Hexagonal SrPdO3 from first principles

This crystal was derived from BaPdO3 (P63mc) by replacing Ba by Sr.

How was it computed?
The geometry is from HSE06 (our DFT code, 420 eV cutoff) under symmetry constraints. Single-point runs followed with LAK (VASP). Values from r2SCAN (our DFT code) and the machine-learned potential SevenNet-0 follow a separate relaxation.

Computing times, on virtual CPUs of a shared AMD EPYC server
Method | k-points | One run
HSE06 (our DFT code) | 6×6×5 | 57 s on 4 CPUs
HSE06 (VASP) | 3×3×3 | not given
r2SCAN (our DFT code) | 6×6×5 | 27 s on 1 CPU
LAK (VASP) | 6×6×5 | not given
MS1 (VASP) | 6×6×5 | not given
DSH (VASP) | 3×3×3 | not given
HSE06+BSE (VASP) | 5×5×5 | not given
SevenNet-0 | n/a | under 1 s on 1 CPU
PBEsol+DMFT (w2dynamics) | 8×8×8 | not given
One run is the wall time to compute the 10-atom cell from scratch, at fixed geometry with those k-points, plus any analysis of its bands, orbitals and charges, which differs between methods. One run of DSH (VASP) leaves out the run for its permittivity. Semilocal runs correct the energies, forces and stresses of HSE06 (VASP) for a coarse k-mesh, and a single run's time leaves them out. The time of a method with +BSE in its name includes its semilocal bands and screening, but not the run whose gap it borrows. DMFT's k-points and times are for primitive cells, which can have fewer atoms, and one run covers its bands and all the iterations of its loop.

A machine-learned potential finds that this structure, once disturbed, distorts and gains at least 48 meV per atom.

Where are the atoms?
{"space_group": "P63mc (No. 186)", "abc_angstrom": [5.533, 5.533, 5.295], "angles": [90, 90, 120], "sites": [["O", "6c", 0.1546, 0.3092, 0.3905], ["Pd", "2a", 0, 0, 0.1442], ["Sr", "2b", 0.3333, 0.6667, 0.0353]]}

What is known of its stability?
At 0 K, PBEsol in our DFT code finds it unstable, with imaginary vibration at the zone centre (down to 119i cm⁻¹).

What does the calculation predict?
Property | Method and value
Band gap (eV) | HSE06 gives 3.44, r2SCAN gives 1.88, LAK gives 2.15
Formation energy (eV/atom) | HSE06 gives −1.402, r2SCAN gives −1.598, SevenNet-0 gives −1.374
Volume per atom (Å³) | HSE06 gives 14.04, r2SCAN gives 13.93, SevenNet-0 gives 14.42
Harmonic-mean electron mass (m_e) | r2SCAN gives 1.744
Harmonic-mean hole mass (m_e) | r2SCAN gives 2.41
Highest TO phonon at Γ (cm⁻¹) | SevenNet-0 gives 629

In HSE06 the gap is indirect. The hybrid DSH in the program VASP disagrees on the band gap, giving 4.75 eV. Dynamical mean-field theory (PBEsol+DMFT in w2dynamics; U = 5.2 eV and J = 0.7 eV on Pd d; a static U of 8 eV on O p) describes the paramagnet at 600 K. Such results depend on U and J, and a gap is typically 0.6 eV off. The paramagnet is an insulator, whose states are 48% Pd d just below the gap and 49% just above. It has a gap of about 2.8 eV and no large unscreened d moment. Excitons were added by the Bethe-Salpeter equation (HSE06+BSE, in VASP), on r2SCAN bands moved rigidly to the gap of HSE06. In tests, such excitons' binding energies lay 10 to 90% above those of published calculations. The ions are held still. In a polar crystal their screening weakens the real binding, at times severalfold if it is well under 1 eV. In HSE06+BSE, the lowest direct exciton's binding energy is 1.50 eV. The binding energy counts from the smallest direct gap, and that exciton is dark or weak.